Relaxed structures: NaPd3

Films of NaPd3 with (100) faces were cut to different thicknesses. Each has the bulk's composition, and bare surfaces. The in-plane lattice was held at the bulk's, and all atoms relaxed.

The (100) surface of NaPd3 (I4/mmm), 3.9 Å film, relaxed in PBEsol (VASP):
8
Lattice="3.9391 0 0 0 7.9113 0 0 0 14.9674" pbc="T T F"
Na 1.97 3.956 5.647
Pd 0 1.538 6.758
Pd 0 6.374 6.758
Pd 1.97 0 7.177
Pd 0 3.956 7.79
Pd 1.97 2.418 8.21
Pd 1.97 5.493 8.21
Na 0 0 9.321

The (100) surface of NaPd3 (I4/mmm), 5.9 Å film, relaxed in PBEsol (VASP):
12
Lattice="3.9391 0 0 0 7.9113 0 0 0 16.9349" pbc="T T F"
Na 1.97 3.956 5.951
Pd 1.97 0 6.609
Pd 0 1.844 6.671
Pd 0 6.067 6.671
Na 0 0 8.467
Pd 1.97 2.167 8.467
Pd 0 3.956 8.467
Pd 1.97 5.744 8.467
Pd 1.97 0 10.326
Pd 0 1.844 10.264
Pd 0 6.067 10.264
Na 1.97 3.956 10.984

The (100) surface of NaPd3 (I4/mmm), 7.9 Å film, relaxed in PBEsol (VASP):
16
Lattice="3.9391 0 0 0 7.9113 0 0 0 18.9023" pbc="T T F"
Na 1.97 3.956 5.936
Pd 1.97 0 6.59
Pd 0 1.768 6.655
Pd 0 6.143 6.655
Pd 0 3.956 8.248
Pd 1.97 2.015 8.452
Pd 1.97 5.896 8.452
Na 0 0 8.64
Na 1.97 3.956 10.262
Pd 0 1.94 10.451
Pd 0 5.971 10.451
Pd 1.97 0 10.654
Pd 1.97 2.188 12.247
Pd 1.97 5.724 12.247
Pd 0 3.956 12.313
Na 0 0 12.966
